Relaxed structures: LiHf2Cl6

Hydrostatic pressure was applied to LiHf2Cl6. The atoms and the lattice relaxed at each pressure.

LiHf2Cl6 (P-31m), unstable to distortion according to a learned potential, relaxed in PBEsol (our DFT code):
{"group": "P-31m", "cell": {"a": 5.911, "c": 6.25}, "sites": [["Cl", "6k", 0, 0.3261, 0.2534], ["Hf", "2d", "1/3", "2/3", 0.5], ["Li", "1a", 0, 0, 0]]}

LiHf2Cl6 (P-31m), unstable to distortion according to a learned potential, relaxed in AM05 (Quantum ESPRESSO):
{"group": "P-31m", "cell": {"a": 5.938, "c": 6.39}, "sites": [["Cl", "6k", 0, 0.3276, 0.2582], ["Hf", "2d", "1/3", "2/3", 0.5], ["Li", "1a", 0, 0, 0]]}

LiHf2Cl6 (P-31m), unstable to distortion according to a learned potential, relaxed in OFR2 (VASP):
{"group": "P-31m", "cell": {"a": 5.914, "c": 6.149}, "sites": [["Cl", "6k", 0, 0.3266, 0.2495], ["Hf", "2d", "1/3", "2/3", 0.5], ["Li", "1a", 0, 0, 0]]}

LiHf2Cl6 (P-31m), unstable to distortion according to a learned potential, relaxed in HISS (our DFT code):
{"group": "P-31m", "cell": {"a": 5.978, "c": 6.279}, "sites": [["Cl", "6k", 0, 0.3208, 0.2587], ["Hf", "2d", "1/3", "2/3", 0.5], ["Li", "1a", 0, 0, 0]]}

LiHf2Cl6 (P-31m), unstable to distortion according to a learned potential, relaxed in BLYP (SIESTA):
{"group": "P-31m", "cell": {"a": 6.148, "c": 6.352}, "sites": [["Cl", "6k", 0, 0.331, 0.2534], ["Hf", "2d", "1/3", "2/3", 0.5], ["Li", "1a", 0, 0, 0]]}

LiHf2Cl6 (P-31m), at 0.5 GPa, relaxed in r2SCAN (our DFT code):
{"group": "P-31m", "cell": {"a": 5.979, "c": 6.192}, "sites": [["Cl", "6k", 0, 0.3267, 0.2511], ["Hf", "2d", "1/3", "2/3", 0.5], ["Li", "1a", 0, 0, 0]]}

LiHf2Cl6 (P-31m), at 0.5 GPa, relaxed in PBEsol (our DFT code):
{"group": "P-31m", "cell": {"a": 5.896, "c": 6.194}, "sites": [["Cl", "6k", 0, 0.3259, 0.2512], ["Hf", "2d", "1/3", "2/3", 0.5], ["Li", "1a", 0, 0, 0]]}

LiHf2Cl6 (P-31m), at 0.5 GPa, relaxed in OFR2 (VASP):
{"group": "P-31m", "cell": {"a": 5.898, "c": 6.114}, "sites": [["Cl", "6k", 0, 0.3264, 0.248], ["Hf", "2d", "1/3", "2/3", 0.5], ["Li", "1a", 0, 0, 0]]}

LiHf2Cl6 (P-31m), at 0.5 GPa, relaxed in HISS (our DFT code):
{"group": "P-31m", "cell": {"a": 5.963, "c": 6.222}, "sites": [["Cl", "6k", 0, 0.3207, 0.2565], ["Hf", "2d", "1/3", "2/3", 0.5], ["Li", "1a", 0, 0, 0]]}

LiHf2Cl6 (P-31m), at 0.5 GPa, relaxed in HSE06 (our DFT code):
{"group": "P-31m", "cell": {"a": 5.976, "c": 6.269}, "sites": [["Cl", "6k", 0, 0.3221, 0.2566], ["Hf", "2d", "1/3", "2/3", 0.5], ["Li", "1a", 0, 0, 0]]}

LiHf2Cl6 (P-31m), at 0.5 GPa, relaxed in BLYP (SIESTA):
{"group": "P-31m", "cell": {"a": 6.129, "c": 6.299}, "sites": [["Cl", "6k", 0, 0.3306, 0.2514], ["Hf", "2d", "1/3", "2/3", 0.5], ["Li", "1a", 0, 0, 0]]}

LiHf2Cl6 (P-31m), at 1 GPa, relaxed in r2SCAN (our DFT code):
{"group": "P-31m", "cell": {"a": 5.963, "c": 6.152}, "sites": [["Cl", "6k", 0, 0.3265, 0.2495], ["Hf", "2d", "1/3", "2/3", 0.5], ["Li", "1a", 0, 0, 0]]}

LiHf2Cl6 (P-31m), at 1 GPa, relaxed in PBEsol (our DFT code):
{"group": "P-31m", "cell": {"a": 5.882, "c": 6.143}, "sites": [["Cl", "6k", 0, 0.3258, 0.2492], ["Hf", "2d", "1/3", "2/3", 0.5], ["Li", "1a", 0, 0, 0]]}

LiHf2Cl6 (P-31m), at 1 GPa, relaxed in OFR2 (VASP):
{"group": "P-31m", "cell": {"a": 5.881, "c": 6.086}, "sites": [["Cl", "6k", 0, 0.3261, 0.2468], ["Hf", "2d", "1/3", "2/3", 0.5], ["Li", "1a", 0, 0, 0]]}

LiHf2Cl6 (P-31m), at 1 GPa, relaxed in HISS (our DFT code):
{"group": "P-31m", "cell": {"a": 5.949, "c": 6.171}, "sites": [["Cl", "6k", 0, 0.3206, 0.2546], ["Hf", "2d", "1/3", "2/3", 0.5], ["Li", "1a", 0, 0, 0]]}

LiHf2Cl6 (P-31m), at 1 GPa, relaxed in HSE06 (our DFT code):
{"group": "P-31m", "cell": {"a": 5.961, "c": 6.217}, "sites": [["Cl", "6k", 0, 0.322, 0.2546], ["Hf", "2d", "1/3", "2/3", 0.5], ["Li", "1a", 0, 0, 0]]}

LiHf2Cl6 (P-31m), at 1 GPa, relaxed in BLYP (SIESTA):
{"group": "P-31m", "cell": {"a": 6.108, "c": 6.249}, "sites": [["Cl", "6k", 0, 0.3302, 0.2495], ["Hf", "2d", "1/3", "2/3", 0.5], ["Li", "1a", 0, 0, 0]]}

LiHf2Cl6 (P-31m), at 1.5 GPa, relaxed in r2SCAN (our DFT code):
{"group": "P-31m", "cell": {"a": 5.95, "c": 6.109}, "sites": [["Cl", "6k", 0, 0.3261, 0.248], ["Hf", "2d", "1/3", "2/3", 0.5], ["Li", "1a", 0, 0, 0]]}

LiHf2Cl6 (P-31m), at 1.5 GPa, relaxed in PBEsol (our DFT code):
{"group": "P-31m", "cell": {"a": 5.869, "c": 6.099}, "sites": [["Cl", "6k", 0, 0.3256, 0.2475], ["Hf", "2d", "1/3", "2/3", 0.5], ["Li", "1a", 0, 0, 0]]}

LiHf2Cl6 (P-31m), at 1.5 GPa, relaxed in OFR2 (VASP):
{"group": "P-31m", "cell": {"a": 5.866, "c": 6.059}, "sites": [["Cl", "6k", 0, 0.3259, 0.2456], ["Hf", "2d", "1/3", "2/3", 0.5], ["Li", "1a", 0, 0, 0]]}

LiHf2Cl6 (P-31m), at 1.5 GPa, relaxed in HISS (our DFT code):
{"group": "P-31m", "cell": {"a": 5.936, "c": 6.126}, "sites": [["Cl", "6k", 0, 0.3206, 0.2527], ["Hf", "2d", "1/3", "2/3", 0.5], ["Li", "1a", 0, 0, 0]]}

LiHf2Cl6 (P-31m), at 1.5 GPa, relaxed in HSE06 (our DFT code):
{"group": "P-31m", "cell": {"a": 5.946, "c": 6.17}, "sites": [["Cl", "6k", 0, 0.3218, 0.2528], ["Hf", "2d", "1/3", "2/3", 0.5], ["Li", "1a", 0, 0, 0]]}

LiHf2Cl6 (P-31m), at 1.5 GPa, relaxed in BLYP (SIESTA):
{"group": "P-31m", "cell": {"a": 6.088, "c": 6.212}, "sites": [["Cl", "6k", 0, 0.3298, 0.2479], ["Hf", "2d", "1/3", "2/3", 0.5], ["Li", "1a", 0, 0, 0]]}

LiHf2Cl6 (P-31m), at 2 GPa, relaxed in r2SCAN (our DFT code):
{"group": "P-31m", "cell": {"a": 5.937, "c": 6.072}, "sites": [["Cl", "6k", 0, 0.326, 0.2465], ["Hf", "2d", "1/3", "2/3", 0.5], ["Li", "1a", 0, 0, 0]]}

LiHf2Cl6 (P-31m), at 2 GPa, relaxed in PBEsol (our DFT code):
{"group": "P-31m", "cell": {"a": 5.856, "c": 6.06}, "sites": [["Cl", "6k", 0, 0.3255, 0.2459], ["Hf", "2d", "1/3", "2/3", 0.5], ["Li", "1a", 0, 0, 0]]}

LiHf2Cl6 (P-31m), at 2 GPa, relaxed in AM05 (Quantum ESPRESSO):
{"group": "P-31m", "cell": {"a": 5.876, "c": 6.159}, "sites": [["Cl", "6k", 0, 0.3267, 0.2494], ["Hf", "2d", "1/3", "2/3", 0.5], ["Li", "1a", 0, 0, 0]]}

LiHf2Cl6 (P-31m), at 2 GPa, relaxed in OFR2 (VASP):
{"group": "P-31m", "cell": {"a": 5.851, "c": 6.031}, "sites": [["Cl", "6k", 0, 0.3257, 0.2444], ["Hf", "2d", "1/3", "2/3", 0.5], ["Li", "1a", 0, 0, 0]]}

LiHf2Cl6 (P-31m), at 2 GPa, relaxed in HISS (our DFT code):
{"group": "P-31m", "cell": {"a": 5.923, "c": 6.083}, "sites": [["Cl", "6k", 0, 0.3203, 0.2512], ["Hf", "2d", "1/3", "2/3", 0.5], ["Li", "1a", 0, 0, 0]]}

LiHf2Cl6 (P-31m), at 2 GPa, relaxed in HSE06 (our DFT code):
{"group": "P-31m", "cell": {"a": 5.932, "c": 6.129}, "sites": [["Cl", "6k", 0, 0.3216, 0.2512], ["Hf", "2d", "1/3", "2/3", 0.5], ["Li", "1a", 0, 0, 0]]}

LiHf2Cl6 (P-31m), at 2 GPa, relaxed in BLYP (SIESTA):
{"group": "P-31m", "cell": {"a": 6.07, "c": 6.174}, "sites": [["Cl", "6k", 0, 0.3295, 0.2465], ["Hf", "2d", "1/3", "2/3", 0.5], ["Li", "1a", 0, 0, 0]]}
